Relaxed structures: BaLaN

In BaLaN, a fraction x of the La atoms was replaced by Nd. Every composition used one cell of 12 atoms with 4 of these sites, and the atoms and the lattice relaxed.

BaLaN (P4/nmm), relaxed in PBEsol:
{"group": "P4/nmm", "origin": 2, "cell": {"a": 4.55, "c": 8.753}, "sites": [["Ba", "2c", 0.25, 0.25, 0.6658], ["La", "2c", 0.25, 0.25, 0.0977], ["N", "2a", 0.25, 0.75, 0]]}

Ba2LaNdN2 (P4mm), spin-polarized, relaxed in PBEsol:
{"group": "P4mm", "cell": {"a": 4.366, "c": 9.935}, "sites": [["Ba", "1a", 0, 0, 0.7105], ["Ba", "1b", 0.5, 0.5, 0.3998], ["La", "1a", 0, 0, 0.0731], ["N", "2c", 0, 0.5, 0.962], ["Nd", "1b", 0.5, 0.5, 0.8925]]}

BaNdN (P4/nmm), spin-polarized, relaxed in PBEsol:
{"group": "P4/nmm", "origin": 2, "cell": {"a": 4.382, "c": 8.681}, "sites": [["Ba", "2c", 0.25, 0.25, 0.6739], ["N", "2a", 0.25, 0.75, 0], ["Nd", "2c", 0.25, 0.25, 0.0952]]}
